Relaxed structures: Pt7Ag5

In Pt7Ag5, one Pt atom in 21 (site 5 of 7) was replaced by Fe, Zn or Ga. All runs used one cell of 36 atoms, in which the atoms and the lattice relaxed.

Pt7Ag5 (Cm), relaxed in r2SCAN:
{"group": "Cm", "cell": {"a": 9.328, "b": 2.786, "c": 14.941, "beta": 99.2}, "sites": [["Ag", "2a", 0.002, 0.5, 0.5018], ["Ag", "2a", 0.2394, 0, 0.2463], ["Ag", "2a", 0.2487, 0.5, 0.4215], ["Ag", "2a", 0.493, 0.5, 0.3289], ["Ag", "2a", 0.4988, 0, 0.8343], ["Pt", "2a", 0.2432, 0.5, 0.0777], ["Pt", "2a", 0.2458, 0.5, 0.7519], ["Pt", "2a", 0.252, 0, 0.916], ["Pt", "2a", 0.2532, 0, 0.5928], ["Pt", "2a", 0.4881, 0, 0.1606], ["Pt", "2a", 0.4992, 0.5, 0.6678], ["Pt", "2a", 0.4999, 0.5, 0]]}

Pt7Ag5 (Cm), relaxed in PBEsol:
{"group": "Cm", "cell": {"a": 9.257, "b": 2.77, "c": 14.779, "beta": 99.34}, "sites": [["Ag", "2a", 0.0016, 0.5, 0.5014], ["Ag", "2a", 0.2403, 0, 0.247], ["Ag", "2a", 0.2486, 0.5, 0.4208], ["Ag", "2a", 0.4936, 0.5, 0.3295], ["Ag", "2a", 0.4985, 0, 0.8341], ["Pt", "2a", 0.2432, 0.5, 0.0785], ["Pt", "2a", 0.2458, 0.5, 0.7515], ["Pt", "2a", 0.2514, 0, 0.9161], ["Pt", "2a", 0.253, 0, 0.5917], ["Pt", "2a", 0.489, 0, 0.1612], ["Pt", "2a", 0.4991, 0.5, 0.6676], ["Pt", "2a", 0.4993, 0.5, 0.0001]]}

Fe substituting for Pt (site 5 of 7) in Pt7Ag5 (Cm), 1 in 21, spin-polarized, relaxed in r2SCAN:
36
Lattice="-4.6657 -4.1755 -0.0292 -4.6657 4.1755 -0.0292 2.456 0 -14.7071" pbc="T T T"
Pt -4.761 -1.387 -13.535
Pt -0.083 0 -13.487
Pt -4.761 1.387 -13.535
Ag -2.596 -2.784 -12.308
Ag -2.597 0 -12.308
Ag -2.596 2.784 -12.308
Pt -0.441 -1.392 -11.08
Pt -5.102 0 -11.111
Pt -0.441 1.392 -11.08
Pt -3.014 -1.391 -9.85
Pt -7.681 0 -9.885
Pt -3.014 1.391 -9.85
Pt -5.571 -1.391 -8.763
Pt -5.571 1.391 -8.763
Pt -0.906 0 -8.731
Ag -3.454 -2.787 -7.411
Ag -3.453 0 -7.398
Ag -3.454 2.787 -7.411
Ag -1.291 -1.391 -6.206
Ag -5.956 0 -6.239
Ag -1.291 1.391 -6.206
Ag -3.802 -1.38 -4.854
Ag -8.461 0 -4.885
Ag -3.802 1.38 -4.854
Ag -6.298 -1.385 -3.662
Ag -6.298 1.385 -3.662
Ag -1.638 0 -3.636
Pt -4.178 -2.729 -2.399
Pt -4.178 2.729 -2.399
Fe -4.16 0 -2.169
Pt -2.102 -1.371 -1.193
Pt -6.726 0 -1.223
Pt -2.102 1.371 -1.193
Pt -4.652 -1.385 -0.049
Pt 0.003 0 -0.032
Pt -4.652 1.385 -0.049

Fe substituting for Pt (site 5 of 7) in Pt7Ag5 (Cm), 1 in 21, spin-polarized, relaxed in PBEsol:
36
Lattice="-4.6254 -4.1512 -0.0245 -4.6254 4.1512 -0.0245 2.4484 0 -14.5416" pbc="T T T"
Pt -4.703 -1.381 -13.379
Pt -4.703 1.381 -13.379
Pt -0.07 0 -13.336
Ag -2.562 -2.766 -12.166
Ag -2.564 0 -12.166
Ag -2.562 2.766 -12.166
Pt -5.052 0 -10.973
Pt -0.43 -1.384 -10.946
Pt -0.43 1.384 -10.946
Pt -7.604 0 -9.763
Pt -2.978 -1.383 -9.733
Pt -2.978 1.383 -9.733
Pt -5.514 -1.383 -8.639
Pt -0.89 0 -8.612
Pt -5.514 1.383 -8.639
Ag -3.412 -2.77 -7.314
Ag -3.411 0 -7.304
Ag -3.412 2.77 -7.314
Ag -1.27 -1.384 -6.118
Ag -5.896 0 -6.148
Ag -1.27 1.384 -6.118
Ag -3.765 -1.373 -4.796
Ag -8.386 0 -4.829
Ag -3.765 1.373 -4.796
Ag -6.24 -1.375 -3.619
Ag -1.633 0 -3.597
Ag -6.24 1.375 -3.619
Pt -4.143 -2.728 -2.374
Pt -4.143 2.728 -2.374
Fe -4.125 0 -2.205
Pt -2.088 -1.363 -1.184
Pt -6.669 0 -1.21
Pt -2.088 1.363 -1.184
Pt -4.611 -1.374 -0.057
Pt -4.611 1.374 -0.057
Pt 0.005 0 -0.026

Zn substituting for Pt (site 5 of 7) in Pt7Ag5 (Cm), 1 in 21, relaxed in r2SCAN:
36
Lattice="-4.6665 -4.1749 -0.0284 -4.6665 4.1749 -0.0284 2.4587 0 -14.7079" pbc="T T T"
Pt -4.761 -1.385 -13.529
Pt -0.093 0 -13.496
Pt -4.761 1.385 -13.529
Ag -2.6 -2.784 -12.306
Ag -2.599 0 -12.307
Ag -2.6 2.784 -12.306
Pt -0.442 -1.392 -11.08
Pt -5.103 0 -11.108
Pt -0.442 1.392 -11.08
Pt -7.683 0 -9.884
Pt -3.016 -1.391 -9.85
Pt -3.016 1.391 -9.85
Pt -5.571 -1.389 -8.761
Pt -5.571 1.389 -8.761
Pt -0.906 0 -8.733
Ag -3.454 -2.786 -7.413
Ag -3.452 0 -7.397
Ag -3.454 2.786 -7.413
Ag -1.289 -1.391 -6.204
Ag -5.954 0 -6.236
Ag -1.289 1.391 -6.204
Ag -3.798 -1.386 -4.859
Ag -8.457 0 -4.889
Ag -3.798 1.386 -4.859
Ag -6.291 -1.386 -3.648
Ag -1.64 0 -3.628
Ag -6.291 1.386 -3.648
Pt -4.166 -2.752 -2.404
Pt -4.166 2.752 -2.404
Zn -4.171 0 -2.259
Pt -2.088 -1.377 -1.175
Pt -6.751 0 -1.197
Pt -2.088 1.377 -1.175
Pt -4.652 -1.384 -0.047
Pt -0.005 0 -0.022
Pt -4.652 1.384 -0.047

Zn substituting for Pt (site 5 of 7) in Pt7Ag5 (Cm), 1 in 21, relaxed in PBEsol:
36
Lattice="-4.6276 -4.1527 -0.0252 -4.6276 4.1527 -0.0252 2.4476 0 -14.5481" pbc="T T T"
Pt -4.705 -1.379 -13.378
Pt -0.078 0 -13.351
Pt -4.705 1.379 -13.378
Ag -2.568 -2.768 -12.167
Ag -2.567 0 -12.169
Ag -2.568 2.768 -12.167
Pt -0.433 -1.384 -10.95
Pt -5.057 0 -10.975
Pt -0.433 1.384 -10.95
Pt -7.611 0 -9.768
Pt -2.982 -1.384 -9.738
Pt -2.982 1.384 -9.738
Pt -5.52 -1.382 -8.643
Pt -0.894 0 -8.618
Pt -5.52 1.382 -8.643
Ag -3.417 -2.771 -7.322
Ag -3.415 0 -7.308
Ag -3.417 2.771 -7.322
Ag -5.901 0 -6.152
Ag -1.275 -1.384 -6.123
Ag -1.275 1.384 -6.123
Ag -3.768 -1.38 -4.809
Ag -8.389 0 -4.84
Ag -3.768 1.38 -4.809
Ag -6.245 -1.379 -3.614
Ag -1.635 0 -3.597
Ag -6.245 1.379 -3.614
Pt -4.137 -2.747 -2.38
Pt -4.137 2.747 -2.38
Zn -4.141 0 -2.283
Pt -2.067 -1.372 -1.168
Pt -6.691 0 -1.188
Pt -2.067 1.372 -1.168
Pt -4.607 -1.375 -0.048
Pt 0.003 0 -0.017
Pt -4.607 1.375 -0.048

Ga substituting for Pt (site 5 of 7) in Pt7Ag5 (Cm), 1 in 21, relaxed in r2SCAN:
36
Lattice="-4.6657 -4.1677 -0.0346 -4.6657 4.1677 -0.0346 2.439 0 -14.7645" pbc="T T T"
Pt -2.216 -1.397 -14.781
Pt -2.216 1.397 -14.781
Pt -4.773 -1.381 -13.588
Pt -4.773 1.381 -13.588
Pt -0.097 0 -13.548
Ag -2.611 -2.784 -12.35
Ag -2.611 2.784 -12.35
Ag -2.608 0 -12.349
Pt -5.113 0 -11.161
Pt -0.454 -1.389 -11.126
Pt -0.454 1.389 -11.126
Pt -3.028 -1.389 -9.893
Pt -7.694 0 -9.933
Pt -3.028 1.389 -9.893
Pt -5.584 -1.388 -8.81
Pt -0.919 0 -8.775
Pt -5.584 1.388 -8.81
Ag -3.467 -2.782 -7.454
Ag -3.467 2.782 -7.454
Ag -3.465 0 -7.44
Ag -5.97 0 -6.285
Ag -1.301 -1.388 -6.241
Ag -1.301 1.388 -6.241
Ag -3.808 -1.383 -4.906
Ag -8.467 0 -4.923
Ag -3.808 1.383 -4.906
Ag -6.308 -1.386 -3.695
Ag -1.636 0 -3.654
Ag -6.308 1.386 -3.695
Pt -4.173 -2.717 -2.428
Pt -4.173 2.717 -2.428
Ga -4.175 0 -2.141
Pt -2.087 -1.375 -1.189
Pt -6.732 0 -1.232
Pt -2.087 1.375 -1.189
Pt -9.319 0 -0.103

Ga substituting for Pt (site 5 of 7) in Pt7Ag5 (Cm), 1 in 21, relaxed in PBEsol:
36
Lattice="-4.6284 -4.1487 -0.0303 -4.6284 4.1487 -0.0303 2.4318 0 -14.5882" pbc="T T T"
Pt -2.178 -1.386 -14.612
Pt -2.178 1.386 -14.612
Pt -4.717 -1.376 -13.421
Pt -0.081 0 -13.386
Pt -4.717 1.376 -13.421
Ag -2.578 -2.77 -12.2
Ag -2.576 0 -12.198
Ag -2.578 2.77 -12.2
Pt -0.442 -1.384 -10.983
Pt -5.066 0 -11.014
Pt -0.442 1.384 -10.983
Pt -2.993 -1.382 -9.77
Pt -7.622 0 -9.805
Pt -2.993 1.382 -9.77
Pt -5.532 -1.382 -8.679
Pt -5.532 1.382 -8.679
Pt -0.905 0 -8.649
Ag -3.429 -2.769 -7.353
Ag -3.429 2.769 -7.353
Ag -3.427 0 -7.34
Ag -1.285 -1.382 -6.152
Ag -5.916 0 -6.191
Ag -1.285 1.382 -6.152
Ag -8.4 0 -4.867
Ag -3.778 -1.377 -4.844
Ag -3.778 1.377 -4.844
Ag -6.26 -1.38 -3.651
Ag -6.26 1.38 -3.651
Ag -1.634 0 -3.617
Pt -4.144 -2.725 -2.399
Pt -4.144 2.725 -2.399
Ga -4.145 0 -2.187
Pt -2.068 -1.371 -1.179
Pt -6.679 0 -1.215
Pt -2.068 1.371 -1.179
Pt -9.241 0 -0.085
